Relaxed structures: TaNbN2

In TaNbN2, one Ta atom in 9 was replaced by V, Hf or Bi. All runs used one cell of 36 atoms, in which the atoms and the lattice relaxed.

TaNbN2 (P-6m2), relaxed in r2SCAN:
{"group": "P-6m2", "cell": {"a": 2.959, "c": 5.604}, "sites": [["N", "2g", 0, 0, 0.2518], ["Nb", "1e", "2/3", "1/3", 0], ["Ta", "1d", "1/3", "2/3", 0.5]]}

V substituting for Ta in TaNbN2 (P-6m2), 1 in 9, relaxed in r2SCAN:
{"group": "R3m", "cell": {"a": 8.854, "c": 16.739}, "sites": [["N", "9b", 0.2205, 0.1102, 0.6961], ["N", "9b", 0.221, 0.1105, 0.8595], ["N", "9b", 0.2218, 0.4436, 0.0285], ["N", "9b", 0.222, 0.444, 0.8601], ["N", "9b", 0.2221, 0.4441, 0.695], ["N", "9b", 0.2221, 0.4442, 0.194], ["Nb", "9b", 0.1108, 0.2216, 0.9435], ["Nb", "9b", 0.1109, 0.2218, 0.6119], ["Nb", "9b", 0.1109, 0.5555, 0.9446], ["Ta", "3a", 0, 0, 0.1109], ["Ta", "3a", 0, 0, 0.4445], ["Ta", "18c", 0.0026, 0.3348, 0.4444], ["V", "3a", 0, 0, 0.7778]]}

V substituting for Ta in TaNbN2 (P-6m2), 1 in 9, relaxed in PBEsol:
{"group": "R3m", "cell": {"a": 8.829, "c": 16.532}, "sites": [["N", "9b", 0.2191, 0.1096, 0.6961], ["N", "9b", 0.2197, 0.1098, 0.8595], ["N", "9b", 0.2217, 0.4435, 0.0284], ["N", "9b", 0.222, 0.4441, 0.1941], ["N", "9b", 0.2221, 0.4442, 0.8603], ["N", "9b", 0.2221, 0.4442, 0.6949], ["Nb", "9b", 0.1108, 0.2216, 0.9435], ["Nb", "9b", 0.1108, 0.5554, 0.9447], ["Nb", "9b", 0.1109, 0.2218, 0.6118], ["Ta", "3a", 0, 0, 0.111], ["Ta", "3a", 0, 0, 0.4446], ["Ta", "18c", 0.0028, 0.3351, 0.4444], ["V", "3a", 0, 0, 0.7778]]}

Hf substituting for Ta in TaNbN2 (P-6m2), 1 in 9, relaxed in r2SCAN:
{"group": "R3m", "cell": {"a": 8.91, "c": 16.766}, "sites": [["Hf", "3a", 0, 0, 0.7779], ["N", "9b", 0.2201, 0.4401, 0.3606], ["N", "9b", 0.2203, 0.4407, 0.5285], ["N", "9b", 0.2214, 0.1107, 0.0282], ["N", "9b", 0.2216, 0.1108, 0.3616], ["N", "9b", 0.2217, 0.1109, 0.1938], ["N", "9b", 0.2218, 0.1109, 0.5272], ["Nb", "9b", 0.1109, 0.2218, 0.6115], ["Nb", "9b", 0.111, 0.222, 0.2776], ["Nb", "9b", 0.1111, 0.2222, 0.9443], ["Ta", "3a", 0, 0, 0.111], ["Ta", "3a", 0, 0, 0.4445], ["Ta", "18c", 0.0002, 0.3347, 0.7778]]}

Hf substituting for Ta in TaNbN2 (P-6m2), 1 in 9, relaxed in PBEsol:
{"group": "R3m", "cell": {"a": 8.882, "c": 16.571}, "sites": [["Hf", "3a", 0, 0, 0.1113], ["N", "9b", 0.22, 0.44, 0.6939], ["N", "9b", 0.2202, 0.4404, 0.8619], ["N", "9b", 0.2215, 0.1108, 0.6948], ["N", "9b", 0.2216, 0.1108, 0.8607], ["N", "9b", 0.2216, 0.1108, 0.3615], ["N", "9b", 0.2219, 0.111, 0.5272], ["Nb", "9b", 0.1109, 0.2217, 0.9449], ["Nb", "9b", 0.111, 0.2219, 0.6108], ["Nb", "9b", 0.111, 0.222, 0.2776], ["Ta", "3a", 0, 0, 0.4443], ["Ta", "3a", 0, 0, 0.7778], ["Ta", "18c", 0.0001, 0.3346, 0.1111]]}

Bi substituting for Ta in TaNbN2 (P-6m2), 1 in 9, relaxed in r2SCAN:
{"group": "R3m", "cell": {"a": 8.948, "c": 16.975}, "sites": [["Bi", "3a", 0, 0, 0.7784], ["N", "9b", 0.2104, 0.4207, 0.3561], ["N", "9b", 0.2116, 0.4232, 0.5342], ["N", "9b", 0.2208, 0.1104, 0.5267], ["N", "9b", 0.2213, 0.4426, 0.8587], ["N", "9b", 0.2213, 0.1107, 0.3616], ["N", "9b", 0.2222, 0.1111, 0.0291], ["Nb", "9b", 0.1093, 0.2186, 0.2752], ["Nb", "9b", 0.1101, 0.555, 0.6113], ["Nb", "9b", 0.1105, 0.221, 0.614], ["Ta", "3a", 0, 0, 0.1107], ["Ta", "3a", 0, 0, 0.444], ["Ta", "18c", 0.0034, 0.3347, 0.111]]}

Bi substituting for Ta in TaNbN2 (P-6m2), 1 in 9, relaxed in PBEsol:
{"group": "R3m", "cell": {"a": 8.927, "c": 16.75}, "sites": [["Bi", "3a", 0, 0, 0.1119], ["N", "9b", 0.21, 0.4199, 0.6897], ["N", "9b", 0.2112, 0.4224, 0.8675], ["N", "9b", 0.22, 0.11, 0.8605], ["N", "9b", 0.221, 0.1105, 0.6944], ["N", "9b", 0.2212, 0.4424, 0.1923], ["N", "9b", 0.2219, 0.111, 0.3621], ["Nb", "9b", 0.109, 0.218, 0.6081], ["Nb", "9b", 0.1101, 0.5551, 0.9445], ["Nb", "9b", 0.1102, 0.2205, 0.9478], ["Ta", "3a", 0, 0, 0.444], ["Ta", "3a", 0, 0, 0.7772], ["Ta", "18c", 0.0035, 0.3343, 0.4444]]}
